Monoclinic Pb5Ge3Si2 from first principles

This crystal was modelled from Sn5Ge3Si2 (Cm; itself made from Ge by substitution) by replacing Sn by Pb.

We optimised the atoms and lattice with plane-wave PBE in GPAW, keeping the symmetry. For comparison we relaxed it with the machine-learned potential PET-MAD-S 1.6.

Computing times, on virtual CPUs of a shared server
Method | k-points | One run
PBE (GPAW) | 8×8×8 | 9.4 min on 8 CPUs
r2SCAN (VASP) | 8×8×8 | not given
PET-MAD-S 1.6 | n/a | under 1 s on 1 CPU
One run is the wall time to compute the 10-atom cell from scratch, at fixed geometry with those k-points, plus any analysis of its bands, orbitals and charges, which differs between methods.

The density of states is a broadened average over interpolated bands, and can be 20% or more from the value at the Fermi level itself.

The crystal is monoclinic (Cm). Its primitive cell in JSON:
{"lattice_angstrom": [[1.3044, -4.306, 0.0], [6.4507, 4.3046, 0.0187], [1.3256, 2.7521, 9.6299]], "species": ["Si", "Si", "Ge", "Ge", "Ge", "Pb", "Pb", "Pb", "Pb", "Pb"], "fractional": [[0.8025, 0.4134, 0.1917], [0.6001, 0.808, 0.3922], [0.9904, 0.9765, 0.0043], [0.397, 0.2046, 0.5894], [0.8122, 0.6476, 0.9769], [0.603, 0.0593, 0.1468], [0.4009, 0.4625, 0.3392], [0.1957, 0.8538, 0.5375], [0.9872, 0.2248, 0.7497], [0.211, 0.5998, 0.8222]]}

Formation energy (eV/atom): PBE gives 0.285, PET-MAD-S 1.6 gives 0.279
Volume per atom (Å³): PBE gives 32.14, PET-MAD-S 1.6 gives 31.28
Bulk modulus (GPa): PET-MAD-S 1.6 gives 46
Density of states at E_F (states/eV per atom): PBE gives 0.17

It has no band gap in PBE.

At 0 K, PET-MAD-S 1.6 finds no imaginary vibration in a supercell of 80 atoms. In PBE it is unstable against its elements.